Relaxed structures: VPt3

In VPt3, one Pt atom in 27 (site 2 of 2) was replaced by Sc or Zr. All runs used one cell of 36 atoms, in which the atoms and the lattice relaxed.

VPt3 (I4/mmm), spin-polarized, relaxed in r2SCAN+D3(BJ)-ATM:
{"group": "I4/mmm", "cell": {"a": 3.854, "c": 7.889}, "sites": [["Pt", "2b", 0, 0, 0.5], ["Pt", "4d", 0, 0.5, 0.25], ["V", "2a", 0, 0, 0]]}

Sc substituting for Pt (site 2 of 2) in VPt3 (I4/mmm), 1 in 27, spin-polarized, relaxed in r2SCAN:
{"group": "I-4m2", "cell": {"a": 11.621, "c": 7.925}, "sites": [["Pt", "2a", 0, 0, 0], ["Pt", "2d", 0, 0.5, 0.75], ["Pt", "8g", 0.1652, 0.1652, 0], ["Pt", "8g", 0.1657, 0.1657, 0.5], ["Pt", "8h", 0.1682, 0.3318, 0.25], ["Pt", "8i", 0, 0.1617, 0.7488], ["Pt", "8i", 0, 0.3315, 0.501], ["Pt", "8i", 0, 0.3348, 0.9996], ["Sc", "2b", 0, 0, 0.5], ["V", "2c", 0, 0.5, 0.25], ["V", "8h", 0.1665, 0.3335, 0.75], ["V", "8i", 0, 0.1764, 0.2375]]}

Sc substituting for Pt (site 2 of 2) in VPt3 (I4/mmm), 1 in 27, spin-polarized, relaxed in PBEsol:
{"group": "I-4m2", "cell": {"a": 11.542, "c": 7.843}, "sites": [["Pt", "2a", 0, 0, 0], ["Pt", "2d", 0, 0.5, 0.75], ["Pt", "8g", 0.1655, 0.1655, 0.5], ["Pt", "8g", 0.1657, 0.1657, 0], ["Pt", "8h", 0.168, 0.332, 0.25], ["Pt", "8i", 0, 0.1626, 0.7493], ["Pt", "8i", 0, 0.3319, 0.5006], ["Pt", "8i", 0, 0.3343, 0.0001], ["Sc", "2b", 0, 0, 0.5], ["V", "2c", 0, 0.5, 0.25], ["V", "8h", 0.1664, 0.3336, 0.75], ["V", "8i", 0, 0.1758, 0.2375]]}

Sc substituting for Pt (site 2 of 2) in VPt3 (I4/mmm), 1 in 27, spin-polarized, relaxed in r2SCAN+D3(BJ)-ATM:
{"group": "I-4m2", "cell": {"a": 11.597, "c": 7.909}, "sites": [["Pt", "2b", 0, 0, 0.5], ["Pt", "2d", 0, 0.5, 0.75], ["Pt", "8g", 0.1681, 0.1681, 0], ["Pt", "8h", 0.1652, 0.3348, 0.75], ["Pt", "8h", 0.1657, 0.3343, 0.25], ["Pt", "8i", 0, 0.1652, 0.7496], ["Pt", "8i", 0, 0.1685, 0.251], ["Pt", "8i", 0, 0.3382, 0.4988], ["Sc", "2c", 0, 0.5, 0.25], ["V", "2a", 0, 0, 0], ["V", "8g", 0.1665, 0.1665, 0.5], ["V", "8i", 0, 0.3237, 0.9877]]}

Zr substituting for Pt (site 2 of 2) in VPt3 (I4/mmm), 1 in 27, spin-polarized, relaxed in r2SCAN:
{"group": "I-4m2", "cell": {"a": 11.64, "c": 7.936}, "sites": [["Pt", "2a", 0, 0, 0], ["Pt", "2d", 0, 0.5, 0.75], ["Pt", "8g", 0.165, 0.165, 0], ["Pt", "8g", 0.1665, 0.1665, 0.5], ["Pt", "8h", 0.168, 0.332, 0.25], ["Pt", "8i", 0, 0.1621, 0.7491], ["Pt", "8i", 0, 0.3318, 0.5005], ["Pt", "8i", 0, 0.3351, 0.9983], ["V", "2c", 0, 0.5, 0.25], ["V", "8h", 0.1664, 0.3336, 0.75], ["V", "8i", 0, 0.1775, 0.236], ["Zr", "2b", 0, 0, 0.5]]}

Zr substituting for Pt (site 2 of 2) in VPt3 (I4/mmm), 1 in 27, spin-polarized, relaxed in PBEsol:
{"group": "I-4m2", "cell": {"a": 11.562, "c": 7.851}, "sites": [["Pt", "2a", 0, 0, 0], ["Pt", "2d", 0, 0.5, 0.75], ["Pt", "8g", 0.1654, 0.1654, 0], ["Pt", "8g", 0.1665, 0.1665, 0.5], ["Pt", "8h", 0.1679, 0.3321, 0.25], ["Pt", "8i", 0, 0.1633, 0.7492], ["Pt", "8i", 0, 0.3326, 0.4999], ["Pt", "8i", 0, 0.3343, 0.999], ["V", "2c", 0, 0.5, 0.25], ["V", "8h", 0.1662, 0.3338, 0.75], ["V", "8i", 0, 0.177, 0.236], ["Zr", "2b", 0, 0, 0.5]]}

Zr substituting for Pt (site 2 of 2) in VPt3 (I4/mmm), 1 in 27, spin-polarized, relaxed in r2SCAN+D3(BJ)-ATM:
{"group": "I-4m2", "cell": {"a": 11.617, "c": 7.919}, "sites": [["Pt", "2b", 0, 0, 0.5], ["Pt", "2d", 0, 0.5, 0.75], ["Pt", "8g", 0.1679, 0.1679, 0], ["Pt", "8h", 0.165, 0.335, 0.75], ["Pt", "8h", 0.1665, 0.3335, 0.25], ["Pt", "8i", 0, 0.165, 0.7483], ["Pt", "8i", 0, 0.1682, 0.2505], ["Pt", "8i", 0, 0.3378, 0.4991], ["V", "2a", 0, 0, 0], ["V", "8g", 0.1664, 0.1664, 0.5], ["V", "8i", 0, 0.3226, 0.9862], ["Zr", "2c", 0, 0.5, 0.25]]}
